Relaxed structures: InGa3As4

One point defect at a time was put into InGa3As4: As vacancy; In vacancy; As interstitial. The perfect cell has 32 atoms. Its lattice was held, and the atoms relaxed.

A neutral As vacancy in InGa3As4 (P-43m), 32-atom cell, relaxed in r2SCAN:
{"group": "R3m", "cell": {"a": 16.345, "c": 10.009}, "sites": [["As", "9b", 0.079, 0.158, 0.1791], ["As", "9b", 0.1591, 0.0795, 0.8267], ["As", "9b", 0.1675, 0.335, 0.8234], ["As", "18c", 0.0059, 0.2547, 0.5086], ["Ga", "9b", 0.0844, 0.1688, 0.4297], ["Ga", "9b", 0.1627, 0.0814, 0.0797], ["Ga", "18c", 0.0873, 0.4196, 0.4215], ["In", "3a", 0, 0, 0.6567], ["In", "9b", 0.0009, 0.5005, 0.7521]]}

A neutral As vacancy in InGa3As4 (P-43m), 32-atom cell, relaxed in PBEsol:
{"group": "R3m", "cell": {"a": 16.312, "c": 9.989}, "sites": [["As", "9b", 0.079, 0.1579, 0.1796], ["As", "9b", 0.1571, 0.0786, 0.8261], ["As", "9b", 0.1676, 0.3351, 0.8232], ["As", "18c", 0.006, 0.2546, 0.5088], ["Ga", "9b", 0.0835, 0.167, 0.4307], ["Ga", "9b", 0.1624, 0.0812, 0.0795], ["Ga", "18c", 0.0879, 0.4198, 0.4218], ["In", "3a", 0, 0, 0.6514], ["In", "9b", 0.0009, 0.5005, 0.7523]]}

A neutral In vacancy in InGa3As4 (P-43m), 32-atom cell, spin-polarized, relaxed in r2SCAN:
{"group": "I-43m", "cell": {"a": 11.558}, "sites": [["As", "8c", 0.1175, 0.1175, 0.1175], ["As", "24g", 0.13, 0.3686, 0.3686], ["Ga", "24g", 0.0008, 0.2454, 0.2454], ["In", "6b", 0, 0, 0.5]]}

A neutral In vacancy in InGa3As4 (P-43m), 32-atom cell, spin-polarized, relaxed in PBEsol (doubtful):
{"group": "I-43m", "cell": {"a": 11.534}, "sites": [["As", "8c", 0.1092, 0.1092, 0.1092], ["As", "24g", 0.1309, 0.3682, 0.3682], ["Ga", "24g", 0.004, 0.243, 0.243], ["In", "6b", 0, 0, 0.5]]}

A neutral As interstitial in InGa3As4 (P-43m), 32-atom cell, spin-polarized, relaxed in r2SCAN:
33
Lattice="-5.7789 5.7789 -5.7789 -5.7789 5.7789 5.7789 5.7789 5.7789 5.7789" pbc="T T T"
Ga -4.377 7.195 -4.294
As -3.107 5.666 -2.812
Ga -4.227 9.932 -1.572
In -1.499 7.201 -1.453
As -2.917 3.017 0.111
As 0.013 5.764 0.074
As -2.961 8.679 0.097
As 0 11.543 0.087
As -6.6 12.039 0.942
Ga -1.481 10.137 1.434
Ga -1.431 4.386 1.467
Ga -4.366 7.201 1.488
Ga 1.41 7.194 1.477
Ga -7.427 9.931 1.626
Ga -4.278 13.13 1.574
As -0.001 2.906 2.829
As 0.009 8.765 2.818
As -2.978 5.694 2.875
As -5.757 8.68 2.892
As -3.001 11.478 2.852
In -1.582 7.331 4.271
In 4.252 7.201 4.354
Ga -4.419 10.137 4.372
Ga 1.338 10.092 4.436
In -1.501 12.987 4.352
Ga -4.386 15.943 4.422
As 0.866 6.26 5.035
As -3.036 8.765 5.862
As 0.011 11.522 5.865
As -3.025 14.463 5.852
Ga -1.418 10.092 7.192
As -2.887 11.445 8.527
As 0.037 8.795 8.714

A neutral As interstitial in InGa3As4 (P-43m), 32-atom cell, spin-polarized, relaxed in PBEsol:
33
Lattice="-5.7671 5.7671 -5.7671 -5.7671 5.7671 5.7671 5.7671 5.7671 5.7671" pbc="T T T"
Ga -4.356 7.177 -4.272
As -3.086 5.632 -2.82
In -1.512 7.182 -1.454
Ga -4.256 9.928 -1.526
As -2.906 2.997 0.111
As 0.013 5.765 0.075
As -2.959 8.661 0.101
As 0 11.532 0.088
As -6.617 12.098 0.951
Ga -1.471 10.114 1.425
Ga -1.415 4.37 1.461
Ga -4.355 7.179 1.487
Ga 1.42 7.177 1.486
Ga -7.368 9.928 1.585
Ga -4.262 13.088 1.58
As 0 2.897 2.833
As 0.014 8.742 2.814
As -2.995 11.433 2.847
As -2.984 5.655 2.858
As -5.74 8.662 2.883
In -1.605 7.306 4.236
In 4.239 7.182 4.329
In -1.508 12.952 4.334
Ga -4.417 10.114 4.371
Ga 1.338 10.061 4.434
Ga -4.38 15.904 4.427
As 0.877 6.331 4.992
As 0.008 11.501 5.85
As -3.009 14.431 5.842
As -3.027 8.741 5.855
Ga -1.408 10.061 7.18
As -2.895 11.399 8.523
As 0.036 8.765 8.703
